Crystal record: WZrTe4 (P-6m2)

WZrTe4 was derived from WMoTe4 (P-6m2; itself made from MoTe2 by substitution) by replacing Mo by Zr.

How was it computed?
rev-vdW-DF2: plane-wave DFT (VASP), gave the structure

Computing times, on virtual CPUs of a shared server
Method | k-points | One run
rev-vdW-DF2 (VASP) | 12×12×3 | 3.4 min on 1 CPU
One run is the wall time to compute the 6-atom cell from scratch, at fixed geometry with those k-points, plus any analysis of its bands, orbitals and charges, which differs between methods.

The density of states is a broadened average over interpolated bands, and can be 20% or more from the value at the Fermi level itself.

Where are the atoms?
{"space_group": "P-6m2 (No. 187)", "abc_angstrom": [3.69, 3.69, 14.05], "angles": [90, 90, 120], "sites": [["Zr", "1e", 0.6667, 0.3333, 0], ["Te", "2i", 0.6667, 0.3333, 0.3745], ["Te", "2g", 0, 0, 0.1384], ["W", "1b", 0, 0, 0.5]]}

What does the calculation predict?
Property | rev-vdW-DF2
Formation energy (eV/atom) | −0.369
Volume per atom (Å³) | 27.61
Density of states at E_F (states/eV per atom) | 0.35

It has no band gap in rev-vdW-DF2, and the states at the Fermi level are mainly Zr d and Te p. Local-orbital optB88-vdW in the program CP2K disagrees on the volume per atom, giving 29.59 Å³.